Relaxed structures: La6Co2Pd

Films of La6Co2Pd with (11-20) faces were cut to different thicknesses. Each has the bulk's composition, and bare surfaces. Indices refer to the conventional cell of the ordered crystal (P-31m). On the hexagonal axes of the simpler crystal in which Co and Pd aren't told apart, (11-20) is of the type {10-10}. The in-plane lattice was held at the bulk's, and all atoms relaxed.

La6Co2Pd (P-31m), relaxed in r2SCAN+rVV10:
{"group": "P-31m", "cell": {"a": 7.062, "c": 6.644}, "sites": [["Co", "2c", "1/3", "2/3", 0], ["La", "6k", 0, 0.353, 0.2288], ["Pd", "1a", 0, 0, 0]]}

The (11-20) surface of La6Co2Pd (P-31m), 3.5 Å film, relaxed in r2SCAN:
9
Lattice="12.3581 0 0 0 6.7521 0 0 0 15.453" pbc="T T F"
La 3.754 5.191 7.045
La 8.604 5.191 7.045
La 0 1.591 7.072
Co 2.074 0 7.726
Pd 6.179 0 7.726
Co 10.284 0 7.726
La 3.754 1.561 8.408
La 8.604 1.561 8.408
La 0 5.162 8.381

The (11-20) surface of La6Co2Pd (P-31m), 3.5 Å film, relaxed in PBEsol:
9
Lattice="12.0654 0 0 0 6.4678 0 0 0 15.453" pbc="T T F"
La 0 1.577 7.03
La 3.71 4.936 6.991
La 8.356 4.936 6.991
Co 1.992 0 7.726
Pd 6.033 0 7.726
Co 10.073 0 7.726
La 0 4.891 8.423
La 3.71 1.531 8.462
La 8.356 1.531 8.462

The (11-20) surface of La6Co2Pd (P-31m), 3.5 Å film, relaxed in r2SCAN+rVV10:
9
Lattice="12.2324 0 0 0 6.6447 0 0 0 15.453" pbc="T T F"
La 3.731 5.095 7.011
La 8.502 5.095 7.011
La 0 1.587 7.05
Co 2.048 0 7.726
Pd 6.116 0 7.726
Co 10.185 0 7.726
La 3.731 1.549 8.442
La 8.502 1.549 8.442
La 0 5.058 8.403

The (11-20) surface of La6Co2Pd (P-31m), 7.0 Å film, relaxed in r2SCAN:
18
Lattice="12.3581 0 0 0 6.7521 0 0 0 18.936" pbc="T T F"
La 3.687 5.111 6.894
La 8.671 5.111 6.894
La 0 5.234 6.903
Pd 6.179 6.388 7.652
Co 2.069 6.551 7.658
Co 10.289 6.551 7.658
La 0 1.569 8.612
La 4.1 1.469 8.687
La 8.258 1.469 8.687
La 2.079 5.283 10.249
La 10.279 5.283 10.249
La 6.179 5.183 10.324
Co 4.11 0.202 11.278
Co 8.248 0.202 11.278
Pd 0 0.364 11.284
La 6.179 1.518 12.033
La 2.492 1.642 12.042
La 9.866 1.642 12.042

The (11-20) surface of La6Co2Pd (P-31m), 7.0 Å film, relaxed in PBEsol:
18
Lattice="12.0654 0 0 0 6.4678 0 0 0 18.936" pbc="T T F"
La 0 4.986 6.892
La 3.737 4.957 6.85
La 8.329 4.957 6.85
Pd 6.033 0.02 7.539
Co 1.993 6.321 7.746
Co 10.073 6.321 7.746
La 3.932 1.558 8.814
La 8.134 1.558 8.814
La 0 1.487 8.854
La 2.101 4.91 10.122
La 9.965 4.91 10.122
La 6.033 4.98 10.082
Co 4.04 0.147 11.19
Co 8.025 0.147 11.19
Pd 0 6.448 11.396
La 6.033 1.482 12.044
La 2.296 1.511 12.086
La 9.769 1.511 12.086

The (11-20) surface of La6Co2Pd (P-31m), 7.0 Å film, relaxed in r2SCAN+rVV10:
18
Lattice="12.2324 0 0 0 6.6447 0 0 0 18.936" pbc="T T F"
La 3.638 4.993 6.897
La 8.594 4.993 6.897
La 0 5.218 6.862
Co 2.057 6.503 7.647
Co 10.176 6.503 7.647
Pd 6.116 6.232 7.67
La 0 1.626 8.602
La 4.085 1.449 8.706
La 8.147 1.449 8.706
La 2.031 5.196 10.23
La 10.202 5.196 10.23
La 6.116 5.018 10.334
Co 4.06 0.142 11.289
Co 8.173 0.142 11.289
Pd 0 0.412 11.266
La 2.478 1.652 12.039
La 9.755 1.652 12.039
La 6.116 1.427 12.074

The (11-20) surface of La6Co2Pd (P-31m), 10.4 Å film, relaxed in r2SCAN:
27
Lattice="12.3581 0 0 0 6.7521 0 0 0 22.4189" pbc="T T F"
La 0 5.002 6.798
La 3.781 5.132 6.771
La 8.577 5.132 6.771
Co 2.075 6.393 7.601
Co 10.283 6.393 7.601
Pd 6.179 6.632 7.582
La 0 1.31 8.481
La 4.008 1.378 8.927
La 8.35 1.378 8.927
La 2.118 5.086 10.098
La 10.24 5.086 10.098
La 6.179 5.168 10.09
Pd 0 0 11.209
Co 4.121 0 11.209
Co 8.237 0 11.209
La 6.179 1.584 12.329
La 2.118 1.666 12.321
La 10.24 1.666 12.321
La 4.008 5.374 13.492
La 8.35 5.374 13.492
La 0 5.442 13.938
Pd 6.179 0.12 14.837
Co 2.075 0.359 14.817
Co 10.283 0.359 14.817
La 3.781 1.62 15.648
La 8.577 1.62 15.648
La 0 1.75 15.621

The (11-20) surface of La6Co2Pd (P-31m), 10.4 Å film, relaxed in PBEsol:
27
Lattice="12.0654 0 0 0 6.4678 0 0 0 22.4189" pbc="T T F"
La 0 4.905 6.84
La 3.76 4.898 6.803
La 8.306 4.898 6.803
Pd 6.033 6.439 7.578
Co 2.024 6.251 7.71
Co 10.041 6.251 7.71
La 0 1.405 8.643
La 3.932 1.426 8.961
La 8.133 1.426 8.961
La 2.088 4.844 10.056
La 9.977 4.844 10.056
La 6.033 4.928 10.068
Pd 0 0 11.209
Co 4.045 0 11.209
Co 8.02 0 11.209
La 6.033 1.54 12.351
La 2.088 1.624 12.363
La 9.977 1.624 12.363
La 3.932 5.042 13.458
La 8.133 5.042 13.458
La 0 5.063 13.776
Co 2.024 0.217 14.709
Co 10.041 0.217 14.709
Pd 6.033 0.028 14.841
La 0 1.563 15.579
La 3.76 1.57 15.616
La 8.306 1.57 15.616

The (11-20) surface of La6Co2Pd (P-31m), 10.4 Å film, relaxed in r2SCAN+rVV10:
27
Lattice="12.2324 0 0 0 6.6447 0 0 0 22.4189" pbc="T T F"
La 0 4.945 6.799
La 3.764 5.032 6.783
La 8.468 5.032 6.783
Co 2.06 6.322 7.62
Co 10.172 6.322 7.62
Pd 6.116 6.566 7.578
La 0 1.336 8.519
La 3.975 1.394 8.942
La 8.257 1.394 8.942
La 2.096 4.98 10.085
La 10.136 4.98 10.085
La 6.116 5.063 10.084
Pd 0 0 11.209
Co 4.087 0 11.209
Co 8.146 0 11.209
La 6.116 1.582 12.335
La 2.096 1.665 12.334
La 10.136 1.665 12.334
La 3.975 5.251 13.477
La 8.257 5.251 13.477
La 0 5.309 13.9
Pd 6.116 0.078 14.841
Co 2.06 0.322 14.799
Co 10.172 0.322 14.799
La 3.764 1.613 15.636
La 8.468 1.613 15.636
La 0 1.7 15.62

The (11-20) surface of La6Co2Pd (P-31m), 13.9 Å film, relaxed in r2SCAN:
36
Lattice="12.3581 0 0 0 6.7521 0 0 0 25.9019" pbc="T T F"
La 3.77 5.071 6.742
La 8.589 5.071 6.742
La 0 4.927 6.799
Pd 6.179 6.566 7.541
Co 2.077 6.337 7.57
Co 10.281 6.337 7.57
La 0 1.283 8.434
La 3.994 1.324 8.875
La 8.364 1.324 8.875
La 6.179 5.061 10.029
La 2.139 5.043 10.095
La 10.219 5.043 10.095
Pd 0 0.024 11.134
Co 4.126 6.641 11.186
Co 8.232 6.641 11.186
La 6.179 1.412 12.16
La 2.159 1.521 12.426
La 10.199 1.521 12.426
La 4.02 5.231 13.476
La 8.339 5.231 13.476
La 0 5.34 13.742
Co 2.053 0.111 14.716
Co 10.305 0.111 14.716
Pd 6.179 6.728 14.768
La 4.04 1.709 15.807
La 8.318 1.709 15.807
La 0 1.691 15.873
La 2.185 5.428 17.027
La 10.173 5.428 17.027
La 6.179 5.469 17.468
Co 4.102 0.415 18.332
Co 8.256 0.415 18.332
Pd 0 0.187 18.361
La 6.179 1.825 19.103
La 2.409 1.681 19.16
La 9.949 1.681 19.16

The (11-20) surface of La6Co2Pd (P-31m), 13.9 Å film, relaxed in PBEsol:
36
Lattice="12.0654 0 0 0 6.4678 0 0 0 25.9019" pbc="T T F"
La 0 4.889 6.84
La 3.763 4.884 6.804
La 8.303 4.884 6.804
Pd 6.033 6.44 7.571
Co 2.025 6.23 7.71
Co 10.04 6.23 7.71
La 0 1.416 8.631
La 3.921 1.416 8.963
La 8.144 1.416 8.963
La 6.033 4.88 10.037
La 2.087 4.833 10.063
La 9.979 4.833 10.063
Pd 0 0.041 11.187
Co 4.039 6.405 11.214
Co 8.026 6.405 11.214
La 6.033 1.461 12.226
La 2.123 1.532 12.441
La 9.942 1.532 12.441
La 3.91 4.936 13.461
La 8.156 4.936 13.461
La 0 5.007 13.676
Co 1.993 0.062 14.688
Co 10.072 0.062 14.688
Pd 6.033 6.427 14.715
La 3.946 1.634 15.839
La 8.12 1.634 15.839
La 0 1.587 15.865
La 2.112 5.052 16.939
La 9.954 5.052 16.939
La 6.033 5.052 17.271
Co 4.007 0.237 18.192
Co 8.058 0.237 18.192
Pd 0 0.028 18.331
La 2.27 1.583 19.098
La 6.033 1.579 19.062
La 9.795 1.583 19.098

The (11-20) surface of La6Co2Pd (P-31m), 13.9 Å film, relaxed in r2SCAN+rVV10:
36
Lattice="12.2324 0 0 0 6.6447 0 0 0 25.9019" pbc="T T F"
La 0 4.888 6.81
La 3.751 4.987 6.769
La 8.481 4.987 6.769
Co 2.064 6.283 7.594
Co 10.168 6.283 7.594
Pd 6.116 6.519 7.557
La 0 1.33 8.476
La 3.96 1.35 8.916
La 8.272 1.35 8.916
La 6.116 4.963 10.036
La 2.106 4.95 10.096
La 10.126 4.95 10.096
Pd 0 0.051 11.144
Co 4.087 6.534 11.201
Co 8.146 6.534 11.201
La 6.116 1.423 12.185
La 2.14 1.537 12.441
La 10.092 1.537 12.441
La 3.976 5.107 13.461
La 8.257 5.107 13.461
La 0 5.222 13.717
Co 2.029 0.11 14.701
Co 10.203 0.11 14.701
Pd 6.116 6.593 14.758
La 4.01 1.694 15.806
La 8.222 1.694 15.806
La 0 1.681 15.866
La 2.156 5.294 16.986
La 10.077 5.294 16.986
La 6.116 5.314 17.426
Pd 0 0.126 18.345
Co 4.052 0.362 18.308
Co 8.18 0.362 18.308
La 2.365 1.657 19.133
La 9.868 1.657 19.133
La 6.116 1.757 19.092
